Relaxed structures: BiI

Shear strain was applied to BiI between [010] and [100]. The strain is the decrease of the right angle between them, in hundredths of a radian. Only the atoms relaxed in the strained cells.

BiI (C2/m), +1.2% shear strain between [010] and [100], relaxed in r2SCAN+D3(BJ) (VASP):
{"group": "P-1", "cell": {"a": 4.377, "b": 7.638, "c": 20.283, "alpha": 93.18, "beta": 90.04, "gamma": 105.96}, "sites": [["Bi", "2i", 0.003, 0.0005, 0.1055], ["Bi", "2i", 0.0565, 0.1053, 0.2537], ["Bi", "2i", 0.2587, 0.5167, 0.6062], ["Bi", "2i", 0.3073, 0.6123, 0.7551], ["I", "2i", 0.1124, 0.2135, 0.439], ["I", "2i", 0.3685, 0.73, 0.94], ["I", "2i", 0.3696, 0.7263, 0.1465], ["I", "2i", 0.3799, 0.7682, 0.3656]]}

BiI (C2/m), +1.2% shear strain between [010] and [100], relaxed in PBE+D3(BJ) (VASP):
{"group": "P-1", "cell": {"a": 4.379, "b": 7.485, "c": 19.908, "alpha": 92.54, "beta": 90.03, "gamma": 106.32}, "sites": [["Bi", "2i", 0.0011, 0.004, 0.8964], ["Bi", "2i", 0.0539, 0.1012, 0.2549], ["Bi", "2i", 0.2549, 0.5101, 0.606], ["Bi", "2i", 0.3062, 0.6092, 0.7578], ["I", "2i", 0.1129, 0.2136, 0.4408], ["I", "2i", 0.3627, 0.7169, 0.1482], ["I", "2i", 0.3684, 0.7263, 0.9427], ["I", "2i", 0.3873, 0.7818, 0.3647]]}

BiI (C2/m), +2.4% shear strain between [010] and [100], relaxed in r2SCAN+D3(BJ) (VASP):
{"group": "P-1", "cell": {"a": 4.377, "b": 7.613, "c": 20.283, "alpha": 93.18, "beta": 90.07, "gamma": 105.33}, "sites": [["Bi", "2i", 0.0027, 0.0001, 0.1054], ["Bi", "2i", 0.0573, 0.1047, 0.2537], ["Bi", "2i", 0.2622, 0.5174, 0.6061], ["Bi", "2i", 0.3116, 0.6129, 0.7551], ["I", "2i", 0.1152, 0.2131, 0.4391], ["I", "2i", 0.3725, 0.7673, 0.3655], ["I", "2i", 0.373, 0.7261, 0.1465], ["I", "2i", 0.3751, 0.7303, 0.94]]}

BiI (C2/m), +2.4% shear strain between [010] and [100], relaxed in PBE+D3(BJ) (VASP):
{"group": "P-1", "cell": {"a": 4.379, "b": 7.461, "c": 19.908, "alpha": 92.54, "beta": 90.06, "gamma": 105.69}, "sites": [["Bi", "2i", 0.0002, 0.9963, 0.1035], ["Bi", "2i", 0.0571, 0.1012, 0.2549], ["Bi", "2i", 0.2549, 0.5105, 0.6059], ["Bi", "2i", 0.3079, 0.6092, 0.7577], ["I", "2i", 0.1189, 0.2134, 0.441], ["I", "2i", 0.3675, 0.7174, 0.1483], ["I", "2i", 0.3734, 0.7261, 0.9427], ["I", "2i", 0.3836, 0.7812, 0.3647]]}

BiI (C2/m), +3.6% shear strain between [010] and [100], relaxed in r2SCAN+D3(BJ) (VASP):
{"group": "P-1", "cell": {"a": 4.378, "b": 7.589, "c": 20.283, "alpha": 93.18, "beta": 90.11, "gamma": 104.69}, "sites": [["Bi", "2i", 0.0073, 0.9998, 0.1054], ["Bi", "2i", 0.0622, 0.1034, 0.2537], ["Bi", "2i", 0.2622, 0.5192, 0.6058], ["Bi", "2i", 0.3118, 0.6141, 0.7547], ["I", "2i", 0.1214, 0.2115, 0.4394], ["I", "2i", 0.3683, 0.7652, 0.3654], ["I", "2i", 0.3768, 0.7306, 0.94], ["I", "2i", 0.3813, 0.7258, 0.1465]]}

BiI (C2/m), +3.6% shear strain between [010] and [100], relaxed in PBE+D3(BJ) (VASP):
{"group": "P-1", "cell": {"a": 4.38, "b": 7.436, "c": 19.908, "alpha": 92.54, "beta": 90.1, "gamma": 105.05}, "sites": [["Bi", "2i", 0.0011, 0.9954, 0.1036], ["Bi", "2i", 0.0601, 0.0998, 0.255], ["Bi", "2i", 0.255, 0.512, 0.6057], ["Bi", "2i", 0.3099, 0.6106, 0.7575], ["I", "2i", 0.1249, 0.2122, 0.4413], ["I", "2i", 0.3721, 0.7165, 0.1482], ["I", "2i", 0.3786, 0.727, 0.9427], ["I", "2i", 0.3795, 0.7793, 0.3646]]}
